Relaxed structures: WMoO6

In WMoO6, one W atom in 4 was replaced by V, Nb or Ta. All runs used one cell of 32 atoms, in which the atoms and the lattice relaxed.

V substituting for W in WMoO6 (Pm), 1 in 4, spin-polarized, relaxed in rVV10:
32
Lattice="0 -7.4728 0 2.1656 -3.7364 7.1398 -7.6578 3.7364 0.0399" pbc="T T T"
O -2.851 -5.6 0.363
O -2.851 -1.873 0.363
O -6.711 -1.825 0.425
O -6.711 1.825 0.425
Mo -2.945 -5.605 2.044
Mo -2.945 -1.868 2.044
Mo -6.785 -1.873 2.109
Mo -6.785 1.873 2.109
O -4.709 -5.616 2.353
O -0.9 -5.598 2.374
O -4.709 -1.857 2.353
O -0.9 -1.875 2.374
O -6.552 -3.736 2.56
O -2.737 -3.736 2.607
O -2.717 0 2.608
O -6.556 0 2.675
O 1.104 -9.326 4.557
O -2.743 -5.606 4.59
O 1.104 -5.62 4.557
O -2.743 -1.867 4.59
O -0.743 -7.473 4.804
O -4.603 -3.736 4.819
O -0.788 -3.736 4.814
O -4.58 0 4.827
W -2.538 -7.473 5.115
V 1.276 -7.473 5.096
W -2.643 -3.736 5.122
W 1.235 -3.736 5.073
O 1.21 -7.473 6.68
O -2.61 -7.473 6.827
O -2.643 -3.736 6.832
O 1.196 -3.736 6.786

Nb substituting for W in WMoO6 (Pm), 1 in 4, spin-polarized, relaxed in rVV10:
32
Lattice="0 -7.5426 0 2.165 -3.7713 7.0998 -7.7113 3.7713 0.0567" pbc="T T T"
O -2.9 -5.661 0.368
O -6.73 -1.885 0.407
O -2.9 -1.882 0.368
O -6.73 1.885 0.407
Mo -2.974 -5.656 2.049
Mo -2.974 -1.887 2.049
Mo -6.836 -1.89 2.089
Mo -6.836 1.89 2.089
O -0.897 -5.664 2.323
O -0.897 -1.878 2.323
O -4.738 -5.653 2.363
O -4.738 -1.889 2.363
O -6.605 -3.771 2.579
O -2.744 -3.771 2.588
O -6.605 0 2.595
O -2.758 0 2.596
O 1.099 -9.469 4.486
O 1.099 -5.616 4.486
O -2.738 -5.659 4.58
O -2.738 -1.883 4.58
O -0.826 -7.543 4.799
O -4.554 -3.771 4.828
O -0.781 -3.771 4.773
O -4.632 0 4.808
W 1.21 -3.771 5.04
W -2.647 -7.543 5.102
Nb 1.219 -7.543 5.122
W -2.653 -3.771 5.108
O -2.683 -7.543 6.814
O 1.196 -7.543 6.847
O -2.633 -3.771 6.819
O 1.183 -3.771 6.754

Ta substituting for W in WMoO6 (Pm), 1 in 4, spin-polarized, relaxed in rVV10:
32
Lattice="0 -7.5143 0 2.2078 -3.7572 7.0699 -7.7907 3.7572 0.0347" pbc="T T T"
O -2.904 -5.592 0.378
O -6.816 -1.893 0.372
O -2.904 -1.922 0.378
O -6.816 1.893 0.372
Mo -3.04 -5.633 2.061
Mo -6.944 -1.872 2.056
Mo -3.04 -1.881 2.061
Mo -6.944 1.872 2.056
O -4.798 -5.633 2.305
O -0.907 -5.637 2.295
O -4.798 -1.882 2.305
O -0.907 -1.877 2.295
O -6.669 0 2.547
O -6.674 -3.757 2.631
O -2.793 -3.757 2.644
O -2.777 0 2.595
O 1.115 -9.44 4.418
O 1.115 -5.589 4.418
O -2.763 -5.643 4.532
O -2.763 -1.871 4.532
O -0.764 -3.757 4.767
O -4.65 0 4.788
O -0.79 -7.514 4.877
Ta 1.271 -7.514 4.937
O -4.617 -3.757 4.907
W 1.313 -3.757 4.992
W -2.631 -7.514 5.071
W -2.571 -3.757 5.053
O 1.215 -3.757 6.703
O -2.717 -7.514 6.781
O 1.265 -7.514 6.781
O -2.627 -3.757 6.769
